Crystal record: Ti2MoNbRu4 (P4/mmm)

This crystal was modelled from Ti2TaNbRu4 (P4/mmm; itself made from TiTaRu2 by substitution) by replacing Ta by Mo.

We optimised the atoms and lattice with plane-wave r2SCAN in our DFT code, keeping the symmetry. For comparison we relaxed it with the hybrid HSE06 (our DFT code) and PBEsol (our DFT code).

Computing times, on virtual CPUs of a shared Intel Xeon server
Method | k-points | One run
r2SCAN (our DFT code) | 8×8×6 | 91 s on 1 CPU
PBEsol (our DFT code) | 8×8×6 | 55 s on 1 CPU
r2SCAN+D3(BJ) (our DFT code) | 8×8×6 | 1.7 min on 1 CPU
HSE06 (our DFT code) | 7×7×5 | 60 s on 4 CPUs
HSEsol+SOC (our DFT code) | 7×7×5 | 2.4 min on 16 CPUs
One run is the wall time to compute the 8-atom cell from scratch, at fixed geometry with those k-points, plus any analysis of its bands, orbitals and charges, which differs between methods.

HSE06 tends to make a metal's bands too wide and its moments too large, so a GGA is often nearer to measurement. The density of states is a broadened average over interpolated bands, and can be 20% or more from the value at the Fermi level itself.

The crystal is tetragonal (P4/mmm). Its primitive cell in JSON:
{"lattice_angstrom": [[4.3322, 0.0, 0.0], [0.0, 4.3322, 0.0], [0.0, 0.0, 6.3369]], "species": ["Ti", "Ti", "Nb", "Ru", "Ru", "Ru", "Ru", "Mo"], "fractional": [[0.0, 0.0, 0.5], [0.5, 0.5, 0.0], [0.0, 0.0, 0.0], [0.0, 0.5, 0.7551], [0.0, 0.5, 0.2449], [0.5, 0.0, 0.2449], [0.5, 0.0, 0.7551], [0.5, 0.5, 0.5]]}

Property | r2SCAN | HSE06 | PBEsol
Formation energy (eV/atom) | −0.372 | −0.462 | −0.314
Volume per atom (Å³) | 14.87 | 14.64 | 14.60
Bulk modulus (GPa) | n/a | n/a | 252
Density of states at E_F (states/eV per atom) | 1.06 | 0.71 | 1.08

It has no band gap in r2SCAN, and the states at the Fermi level are mainly Ru d, Ti d and Mo d. It has none in HSE06 or HSEsol+SOC either.

At 0 K, PBEsol finds an imaginary vibration in a supercell of 144 atoms, which may only come from too few k-points, though PBEsol in the program Quantum ESPRESSO finds no imaginary vibration at the zone centre.